Relaxed structures: Pb3Zr2Te7

In Pb3Zr2Te7, every Te atom was replaced by S or Se. Each began in the structure of Pb3Zr2Te7, and the atoms and the lattice relaxed within its symmetry.

Pb3Zr2Te7 (I4/mmm), unstable to distortion according to a learned potential, relaxed in PBEsol (Quantum ESPRESSO) (doubtful):
{"group": "I4/mmm", "cell": {"a": 5.504, "c": 25.825}, "sites": [["Pb", "2a", 0, 0, 0], ["Pb", "4e", 0, 0, 0.1561], ["Te", "2b", 0, 0, 0.5], ["Te", "4e", 0, 0, 0.2798], ["Te", "8g", 0, 0.5, 0.085], ["Zr", "4e", 0, 0, 0.3821]]}

Pb3Zr2Se7 (I4/mmm), held on the lattice of Pb3Zr2Te7, relaxed in PBEsol (Quantum ESPRESSO) (doubtful):
{"group": "I4/mmm", "cell": {"a": 5.502, "c": 25.831}, "sites": [["Pb", "2a", 0, 0, 0], ["Pb", "4e", 0, 0, 0.1685], ["Se", "2b", 0, 0, 0.5], ["Se", "4e", 0, 0, 0.2935], ["Se", "8g", 0, 0.5, 0.1003], ["Zr", "4e", 0, 0, 0.3911]]}
